Computed properties of Hf3Cr2N5 (R-3m)

Hf3Cr2N5 was built from Hf3Ti2N5 (R-3m; itself made from HfN by substitution) by replacing Ti by Cr.

The geometry is from PBEsol (VASP, 520 eV cutoff) under symmetry constraints. Values from the machine-learned potential MACE-MPA-0 follow a separate relaxation.

Computing times, on virtual CPUs of a shared server
Method | k-points | One run
PBEsol (VASP) | 11×11×11 | 5 min on 6 CPUs
MACE-MPA-0 | n/a | under 1 s on 1 CPU
One run is the wall time to compute the 10-atom cell from scratch, at fixed geometry with those k-points, plus any analysis of its bands, orbitals and charges, which differs between methods.

The density of states is a broadened average over interpolated bands, and can be 20% or more from the value at the Fermi level itself. The spins were started parallel, and another order may lie lower.

data_Hf3Cr2N5
_symmetry_space_group_name_H-M 'R-3m'
_symmetry_Int_Tables_number 166
_cell_length_a 3.13
_cell_length_b 3.13
_cell_length_c 35.804
_cell_angle_alpha 90
_cell_angle_beta 90
_cell_angle_gamma 120
loop_
_atom_site_label
_atom_site_fract_x
_atom_site_fract_y
_atom_site_fract_z
N1 0 0 0.0948
N2 0 0 0.2985
N3 0 0 0.5
Cr1 0 0 0.3989
Hf1 0 0 0.204
Hf2 0 0 0

Formation energy (eV/atom): PBEsol gives −1.417, MACE-MPA-0 gives −1.253
Spin moment per atom (μB): PBEsol gives 0.38
Volume per atom (Å³): PBEsol gives 10.13, MACE-MPA-0 gives 10.32
Bulk modulus (GPa): MACE-MPA-0 gives 237
Density of states at E_F (states/eV per atom): PBEsol gives 0.26

It has no band gap in PBEsol, and the states at the Fermi level are mainly Cr d and Hf d.

At 0 K, MACE-MPA-0 finds no imaginary vibration in a supercell of 40 atoms.